Monoclinic MnAu2Ag6 from first principles

The starting structure is a calculated one from the Alexandria database (agm005674274).

The DFT code relaxed the cell in PBEsol, with the DFT code's soft PAW datasets, plane waves to 420 eV, Gaussian smearing of 0.1 eV. A copy was also relaxed with the machine-learned potential SevenNet-l3i5 and r2SCAN.

Computing times, on virtual CPUs of a shared Intel Xeon server
Method | k-points | One run
PBEsol | 8×8×5 | 1.8 min on 4 CPUs
r2SCAN | 8×8×5 | 2.1 min on 2 CPUs
SevenNet-l3i5 | n/a | under 1 s on 1 CPU
PBEsol+DMFT (w2dynamics) | 10×6×10 | not given
One run is the wall time to compute the 9-atom cell from scratch, at fixed geometry with those k-points, plus any analysis of its bands, orbitals and charges, which differs between methods. DMFT's k-points and times are for primitive cells, which can have fewer atoms, and one run covers its bands and all the iterations of its loop.

The formation energy's elemental references include antiferromagnetic fcc Mn. The density of states is a broadened average over interpolated bands, and can be 20% or more from the value at the Fermi level itself. Bulk MnAu2Ag6 was computed with parallel spins. At its relaxed geometry under PBEsol, the lower of two antiparallel starts ends about 20 meV per magnetic atom higher, and no other order was tried.

{"space_group": "C2/m (No. 12)", "abc_angstrom": [12.354, 3.969, 6.384], "angles": [90, 108.69, 90], "sites": [["Mn", "2a", 0, 0, 0], ["Ag", "4i", 0.1109, 0, 0.6679], ["Ag", "4i", 0.2223, 0, 0.3331], ["Ag", "4i", 0.6666, 0, 0.0017], ["Au", "4i", 0.5528, 0, 0.3217]]}

Property | PBEsol | SevenNet-l3i5 | r2SCAN
Formation energy (eV/atom) | 0.015 | −0.012 | −0.072
Spin moment per atom (μB) | 0.46 | n/a | 0.49
Volume per atom (Å³) | 16.47 | 17.78 | 17.15
Bulk modulus (GPa) | 129 | 102 | n/a
Density of states at E_F (states/eV per atom) | 0.34 | n/a | 0.30
Shear modulus (GPa) | 36 | 20 | n/a
Debye temperature from elasticity (K) | 225 | 171 | n/a
Highest phonon at Γ (cm⁻¹) | 179 | 163 | n/a

It has no band gap in PBEsol. Dynamical mean-field theory (PBEsol+DMFT in w2dynamics; U = 6 eV and J = 0.76 eV on Mn d) describes the paramagnet at 600 K. Such results depend on U and J. The paramagnet is a metal whose carriers scatter strongly off the large moments of Mn, so no mass enhancement is given. It has unscreened d moments of up to 3.8 μB.

At 0 K, PBEsol finds no imaginary vibration at the zone centre.